Relaxed structures: Ti2Cu3

Superlattices of Ti2Cu3 and Ti2Ni3 were built with (110) interfaces. Each has n planes of Cu and then n of Ni, and n was varied. Each stands free: its atoms and lattice relaxed, so the two kinds of layer share one in-plane lattice. The two pure crystals are given unstrained, in the same structure.

Ti2Cu3 (I4/mmm), spin-polarized, unstable to distortion according to a learned potential, relaxed in PBEsol:
{"group": "I4/mmm", "cell": {"a": 3.087, "c": 14.033}, "sites": [["Cu", "2a", 0, 0, 0], ["Cu", "4e", 0, 0, 0.2056], ["Ti", "4e", 0, 0, 0.395]]}

Ti4Cu3Ni3 (Cmmm), 1 + 1 superlattice, spin-polarized, unstable to distortion according to a learned potential, relaxed in HSE06:
{"group": "Cmmm", "cell": {"a": 4.387, "b": 13.751, "c": 4.385}, "sites": [["Cu", "2c", 0, 0.5, 0.5], ["Cu", "4j", 0, 0.2938, 0.5], ["Ni", "2a", 0, 0, 0], ["Ni", "4i", 0, 0.1954, 0], ["Ti", "4i", 0, 0.3899, 0], ["Ti", "4j", 0, 0.1052, 0.5]]}

Ti4Cu3Ni3 (Cmme), 2 + 2 superlattice, relaxed in HSE06:
{"group": "Cmme", "cell": {"a": 4.397, "b": 13.607, "c": 8.822}, "sites": [["Cu", "4g", 0, 0.25, 0.3984], ["Cu", "8m", 0, 0.0466, 0.3784], ["Ni", "4g", 0, 0.25, 0.8947], ["Ni", "8m", 0, 0.0521, 0.8747], ["Ti", "8m", 0, 0.1402, 0.1199], ["Ti", "8m", 0, 0.1445, 0.6395]]}

Ti2Ni3 (I4/mmm), relaxed in HSE06:
{"group": "I4/mmm", "cell": {"a": 3.075, "c": 13.326}, "sites": [["Ni", "2a", 0, 0, 0], ["Ni", "4e", 0, 0, 0.1974], ["Ti", "4e", 0, 0, 0.3895]]}
